Relaxed structures: Sr3In11

In Sr3In11, one In atom in 22 (10-fold site) was replaced by Ge, Tl or Pb. All runs used one cell of 28 atoms, in which the atoms and the lattice relaxed.

Sr3In11 (C2/m), relaxed in PBEsol:
{"group": "C2/m", "cell": {"a": 12.302, "b": 14.149, "c": 4.82, "beta": 112.97}, "sites": [["In", "2d", 0, 0.5, 0.5], ["In", "4i", 0.1963, 0.5, 0.1959], ["In", "8j", 0.126, 0.1573, 0.6267], ["In", "8j", 0.2236, 0.3525, 0.7236], ["Sr", "2a", 0, 0, 0], ["Sr", "4g", 0, 0.3115, 0]]}

Sr3In11 (C2/m), relaxed in HSE06:
{"group": "C2/m", "cell": {"a": 12.45, "b": 14.391, "c": 4.878, "beta": 112.97}, "sites": [["In", "2d", 0, 0.5, 0.5], ["In", "4i", 0.1985, 0.5, 0.1978], ["In", "8j", 0.1258, 0.1577, 0.6267], ["In", "8j", 0.2244, 0.3514, 0.7243], ["Sr", "2a", 0, 0, 0], ["Sr", "4g", 0, 0.3122, 0]]}

Ge substituting for In (10-fold site) in Sr3In11 (C2/m), 1 in 22, relaxed in PBEsol:
28
Lattice="2.4214 5.614 -7.0331 -2.4214 -5.614 -7.0331 -9.6925 0.003 0" pbc="T T T"
In -7.281 -1.425 -11.861
In -2.404 -1.432 -11.884
In -7.276 1.426 -11.82
In -2.424 1.417 -11.834
Sr -4.842 -0.013 -9.706
Sr -0.004 0.045 -9.643
In -7.27 -2.524 -9.12
In -2.422 -2.514 -9.115
In -2.412 2.511 -9.051
In -7.283 2.487 -9.019
Sr -2.422 -5.611 -7.033
In -9.687 -2.201 -7.033
In -4.849 -2.196 -7.033
In -7.277 -0.024 -7.033
In -2.406 -0.006 -7.033
In -4.83 2.172 -7.033
Ge -0.033 2.337 -7.033
Sr -2.42 5.609 -7.033
In -2.422 -2.514 -4.951
In -7.283 2.487 -5.047
In -2.412 2.511 -5.015
In -7.27 -2.524 -4.946
Sr -4.842 -0.013 -4.36
Sr -0.004 0.045 -4.423
In -7.281 -1.425 -2.205
In -2.404 -1.432 -2.183
In -7.276 1.426 -2.246
In -2.424 1.417 -2.232

Ge substituting for In (10-fold site) in Sr3In11 (C2/m), 1 in 22, relaxed in r2SCAN:
28
Lattice="2.4407 5.6617 -7.1532 -2.4407 -5.6617 -7.1532 -9.7626 -0.0001 0" pbc="T T T"
In -7.334 -1.434 -12.055
In -2.414 -1.439 -12.057
In -7.329 1.439 -12.017
In -2.441 1.428 -12.01
Sr -4.879 -0.017 -9.848
Sr 0 0.058 -9.764
In -7.324 -2.56 -9.301
In -2.441 -2.546 -9.28
In -7.332 2.505 -9.176
In -2.427 2.54 -9.207
In -4.883 -2.277 -7.153
In -9.76 -2.247 -7.153
In -7.294 -0.067 -7.153
In -2.455 -0.029 -7.153
In -4.865 2.229 -7.153
Ge -0.057 2.454 -7.153
Sr -2.419 5.648 -7.153
In -7.332 2.505 -5.13
In -2.427 2.54 -5.099
In -7.324 -2.56 -5.005
In -2.441 -2.546 -5.027
Sr -4.879 -0.017 -4.458
Sr 0 0.058 -4.542
In -7.334 -1.434 -2.252
In -7.329 1.439 -2.29
In -2.441 1.428 -2.296
In -2.414 -1.439 -2.25
Sr -0.014 0 0

Ge substituting for In (10-fold site) in Sr3In11 (C2/m), 1 in 22, relaxed in HSE06:
28
Lattice="2.453 5.6762 -7.153 -2.453 -5.6762 -7.153 -9.8121 -0.0001 0" pbc="T T T"
In -7.369 -1.441 -12.061
In -2.43 -1.447 -12.074
In -7.367 1.442 -12.024
In -2.454 1.43 -12.025
Sr -4.904 -0.018 -9.866
Sr -0.001 0.051 -9.793
In -7.36 -2.564 -9.296
In -2.455 -2.552 -9.284
In -7.37 2.514 -9.185
In -2.439 2.543 -9.217
In -4.908 -2.253 -7.153
In -9.811 -2.238 -7.153
In -7.35 -0.04 -7.153
In -2.451 -0.009 -7.153
In -4.889 2.216 -7.153
Ge -0.043 2.425 -7.153
Sr -2.438 5.664 -7.153
In -7.37 2.514 -5.121
In -2.439 2.543 -5.089
In -7.36 -2.564 -5.01
In -2.455 -2.552 -5.022
Sr -0.001 0.051 -4.513
Sr -4.904 -0.018 -4.44
In -7.367 1.442 -2.282
In -2.454 1.43 -2.281
In -7.369 -1.441 -2.245
In -2.43 -1.447 -2.232
Sr -0.01 -0.001 0

Tl substituting for In (10-fold site) in Sr3In11 (C2/m), 1 in 22, relaxed in PBEsol:
28
Lattice="2.424 5.6218 -7.1001 -2.424 -5.6218 -7.1001 -9.7242 0.0119 0" pbc="T T T"
In -7.288 -1.401 -11.976
In -2.428 -1.424 -11.964
In -7.296 1.449 -11.973
In -2.435 1.429 -11.955
Sr -4.864 0.009 -9.793
Sr 0.002 0.007 -9.797
In -7.286 -2.502 -9.206
In -2.428 -2.511 -9.204
In -7.285 2.541 -9.207
In -2.448 2.531 -9.19
Sr -7.285 -5.6 -7.1
Sr -2.427 -5.605 -7.1
In -9.736 -2.162 -7.1
In -4.845 -2.218 -7.1
In -7.242 -0.047 -7.1
In -2.485 -0.034 -7.1
Tl 0.011 2.111 -7.1
In -4.878 2.204 -7.1
In -7.286 -2.502 -4.995
In -2.428 -2.511 -4.997
In -7.285 2.541 -4.993
In -2.448 2.531 -5.01
Sr -4.864 0.009 -4.407
Sr 0.002 0.007 -4.403
In -7.288 -1.401 -2.224
In -2.428 -1.424 -2.237
In -7.296 1.449 -2.227
In -2.435 1.429 -2.246

Tl substituting for In (10-fold site) in Sr3In11 (C2/m), 1 in 22, relaxed in r2SCAN:
28
Lattice="2.429 5.6666 -7.2391 -2.429 -5.6666 -7.2391 -9.7687 0.0225 0" pbc="T T T"
In -7.32 -1.4 -12.203
In -2.44 -1.428 -12.186
In -2.445 1.445 -12.178
In -7.33 1.471 -12.196
Sr -4.887 0.023 -9.954
Sr 0.003 0.013 -9.957
In -7.313 -2.516 -9.411
In -2.434 -2.527 -9.408
In -7.324 2.582 -9.411
In -2.466 2.562 -9.388
Sr -7.312 -5.634 -7.239
Sr -2.431 -5.646 -7.239
In -4.858 -2.282 -7.239
In -9.789 -2.218 -7.239
In -7.271 -0.088 -7.239
In -2.503 -0.055 -7.239
Tl 0.023 2.154 -7.239
In -4.912 2.269 -7.239
In -7.313 -2.516 -5.068
In -2.434 -2.527 -5.071
In -7.324 2.582 -5.067
In -2.466 2.562 -5.09
Sr -4.887 0.023 -4.524
Sr 0.003 0.013 -4.521
In -7.32 -1.4 -2.276
In -2.44 -1.428 -2.292
In -2.445 1.445 -2.301
In -7.33 1.471 -2.282

Tl substituting for In (10-fold site) in Sr3In11 (C2/m), 1 in 22, relaxed in HSE06:
28
Lattice="2.4438 5.6781 -7.2354 -2.4438 -5.6781 -7.2354 -9.8357 0.0259 0" pbc="T T T"
In -7.371 -1.407 -12.201
In -2.457 -1.434 -12.185
In -2.461 1.45 -12.179
In -7.379 1.475 -12.198
Sr -4.92 0.021 -9.971
Sr 0.002 0.011 -9.976
In -7.362 -2.521 -9.399
In -2.447 -2.537 -9.399
In -7.378 2.588 -9.406
In -2.483 2.568 -9.383
Sr -2.446 -5.66 -7.235
Sr -7.36 -5.646 -7.235
In -4.891 -2.263 -7.235
In -9.855 -2.196 -7.235
In -7.323 -0.064 -7.235
In -2.518 -0.039 -7.235
Tl 0.019 2.151 -7.235
In -4.945 2.256 -7.235
In -7.362 -2.521 -5.072
In -2.447 -2.537 -5.072
In -7.378 2.588 -5.065
In -2.483 2.568 -5.088
Sr -4.92 0.021 -4.5
Sr 0.002 0.011 -4.495
In -7.371 -1.407 -2.27
In -2.457 -1.434 -2.286
In -2.461 1.45 -2.292
In -7.379 1.475 -2.273

Pb substituting for In (10-fold site) in Sr3In11 (C2/m), 1 in 22, relaxed in PBEsol:
28
Lattice="2.4182 5.6336 -7.1638 -2.4182 -5.6336 -7.1638 -9.6746 0.0008 0" pbc="T T T"
In -7.254 -1.426 -12.09
In -7.258 1.425 -12.113
In -2.424 1.419 -12.075
In -2.413 -1.417 -11.944
Sr -9.657 0.013 -9.876
Sr -4.854 -0.005 -9.869
In -7.259 -2.519 -9.302
In -7.241 2.518 -9.334
In -2.431 2.518 -9.316
In -2.419 -2.527 -9.203
In -9.652 -2.163 -7.164
In -4.859 -2.233 -7.164
In -7.209 -0.02 -7.164
In -2.463 0 -7.164
In -4.843 2.206 -7.164
Pb 0.006 2.303 -7.164
Sr -2.385 5.596 -7.164
Sr 2.382 5.593 -7.164
In -2.419 -2.527 -5.125
In -7.259 -2.519 -5.026
In -7.241 2.518 -4.994
In -2.431 2.518 -5.011
Sr -9.657 0.013 -4.452
Sr -4.854 -0.005 -4.459
In -2.413 -1.417 -2.384
In -2.424 1.419 -2.252
In -7.254 -1.426 -2.238
In -7.258 1.425 -2.215

Pb substituting for In (10-fold site) in Sr3In11 (C2/m), 1 in 22, relaxed in r2SCAN:
28
Lattice="2.4333 5.6873 -7.2841 -2.4333 -5.6873 -7.2841 -9.7336 0.0001 0" pbc="T T T"
In -7.3 -1.437 -12.284
In -7.304 1.439 -12.291
In -2.439 1.437 -12.254
In -2.425 -1.419 -12.146
Sr -9.717 0.014 -10.005
Sr -4.883 -0.003 -10.007
In -7.304 -2.55 -9.473
In -7.286 2.554 -9.491
In -2.442 2.558 -9.478
In -2.435 -2.551 -9.389
In -4.871 -2.313 -7.284
In -9.729 -2.242 -7.284
In -7.244 -0.076 -7.284
In -2.489 -0.022 -7.284
In -4.874 2.257 -7.284
Pb 0.007 2.363 -7.284
Sr -2.402 5.663 -7.284
Sr 2.399 5.663 -7.284
In -2.435 -2.551 -5.179
In -7.304 -2.55 -5.095
In -7.286 2.554 -5.077
In -2.442 2.558 -5.09
Sr -9.717 0.014 -4.563
Sr -4.883 -0.003 -4.561
In -2.425 -1.419 -2.422
In -7.3 -1.437 -2.284
In -7.304 1.439 -2.278
In -2.439 1.437 -2.314

Pb substituting for In (10-fold site) in Sr3In11 (C2/m), 1 in 22, relaxed in HSE06:
28
Lattice="2.4459 5.7027 -7.2873 -2.4459 -5.7027 -7.2873 -9.7831 -0.0003 0" pbc="T T T"
In -7.337 -1.444 -12.296
In -7.341 1.441 -12.306
In -2.452 1.439 -12.271
In -2.437 -1.426 -12.159
Sr -9.766 0.012 -10.032
Sr -4.908 -0.006 -10.031
In -7.341 -2.556 -9.477
In -7.324 2.556 -9.497
In -2.453 2.563 -9.488
In -2.448 -2.561 -9.394
In -4.9 -2.296 -7.287
In -9.777 -2.228 -7.287
In -7.286 -0.052 -7.287
In -2.495 -0.011 -7.287
In -4.892 2.248 -7.287
Pb 0.003 2.36 -7.287
Sr -2.412 5.672 -7.287
Sr 2.41 5.672 -7.287
In -2.448 -2.561 -5.181
In -7.341 -2.556 -5.098
In -7.324 2.556 -5.077
In -2.453 2.563 -5.087
Sr -9.766 0.012 -4.543
Sr -4.908 -0.006 -4.543
In -2.437 -1.426 -2.416
In -7.337 -1.444 -2.278
In -7.341 1.441 -2.269
In -2.452 1.439 -2.304
